Relaxed structures: ZrTa2C3

The amount of N in ZrTa2C3 was varied, by putting it in place of one C atom (next to 2 Ta and 4 Zr) in cells of 24 and 12 atoms. In each cell the atoms and the lattice relaxed.

ZrTa2C3 (Pmmn), relaxed in r2SCAN (VASP):
{"group": "Pmmn", "origin": 2, "cell": {"a": 3.208, "b": 4.553, "c": 9.631}, "sites": [["C", "2b", 0.25, 0.75, 0.241], ["C", "2b", 0.25, 0.75, 0.5921], ["C", "2b", 0.25, 0.75, 0.9177], ["Ta", "2a", 0.25, 0.25, 0.2444], ["Ta", "2a", 0.25, 0.25, 0.9211], ["Zr", "2a", 0.25, 0.25, 0.5861]]}

N substituting for C (next to 2 Ta and 4 Zr) in ZrTa2C3 (Pmmn), 8.33% N, relaxed in r2SCAN (VASP):
24
Lattice="-3.2074 4.5324 0 -3.2074 -4.5324 0 3.2074 0 9.6283" pbc="T T T"
C -3.207 -2.266 0.798
Ta -3.207 -0.073 0.779
Ta 0 0.073 0.779
C -3.207 2.266 0.795
Ta -1.551 -2.266 2.338
C -4.811 0 2.325
C -1.604 0 2.325
Ta -1.656 2.266 2.338
N -3.207 -2.266 3.937
C -3.207 2.266 3.932
Zr -3.207 -0.006 3.992
Zr 0 0.006 3.992
Zr -1.594 -2.266 5.649
Zr -1.613 2.266 5.649
C -1.604 0 5.696
C 1.604 0 5.696
C 0 -2.266 7.306
Ta -3.207 -0.008 7.258
Ta 0 0.008 7.258
C 0 2.266 7.3
C -1.604 0 8.84
C 1.604 0 8.84
Ta -1.622 -2.266 8.859
Ta -1.586 2.266 8.859

N substituting for C (next to 2 Ta and 4 Zr) in ZrTa2C3 (Pmmn), 8.33% N, relaxed in PBE (VASP):
24
Lattice="-3.2119 4.5376 0 -3.2119 -4.5376 0 3.2119 0 9.6483" pbc="T T T"
C -3.212 -2.269 0.799
Ta -3.212 -0.043 0.782
Ta 0 0.043 0.782
C -3.212 2.269 0.796
C -4.818 0 2.333
C -1.606 0 2.333
Ta -1.565 -2.269 2.351
Ta -1.647 2.269 2.351
N -3.212 -2.269 3.944
C -3.212 2.269 3.943
Zr -3.212 -0.006 4.001
Zr 0 0.006 4.001
Zr -1.597 -2.269 5.659
C -1.606 0 5.705
C 1.606 0 5.705
Zr -1.615 2.269 5.659
C 0 -2.269 7.317
Ta -3.212 -0.007 7.271
Ta 0 0.007 7.271
C 0 2.269 7.313
Ta -1.617 -2.269 8.874
C -1.606 0 8.857
C 1.606 0 8.857
Ta -1.595 2.269 8.874

N substituting for C (next to 2 Ta and 4 Zr) in ZrTa2C3 (Pmmn), 16.7% N, relaxed in r2SCAN (VASP):
12
Lattice="3.198 0 0 0 4.5293 0 0 0 9.6093" pbc="T T T"
Ta 0 0 0.784
C 0 2.265 0.797
C 1.599 0 2.33
Ta 1.599 2.265 2.306
N 0 2.265 3.932
Zr 0 0 3.984
C 1.599 0 5.673
Zr 1.599 2.265 5.654
Ta 0 0 7.244
C 0 2.265 7.286
C 1.599 0 8.821
Ta 1.599 2.265 8.845

N substituting for C (next to 2 Ta and 4 Zr) in ZrTa2C3 (Pmmn), 16.7% N, relaxed in PBE (VASP):
12
Lattice="3.2035 0 0 0 4.5375 0 0 0 9.6277" pbc="T T T"
Ta 0 0 0.786
C 0 2.269 0.797
C 1.602 0 2.336
Ta 1.602 2.269 2.32
N 0 2.269 3.94
Zr 0 0 3.992
C 1.602 0 5.683
Zr 1.602 2.269 5.662
Ta 0 0 7.256
C 0 2.269 7.297
C 1.602 0 8.838
Ta 1.602 2.269 8.858
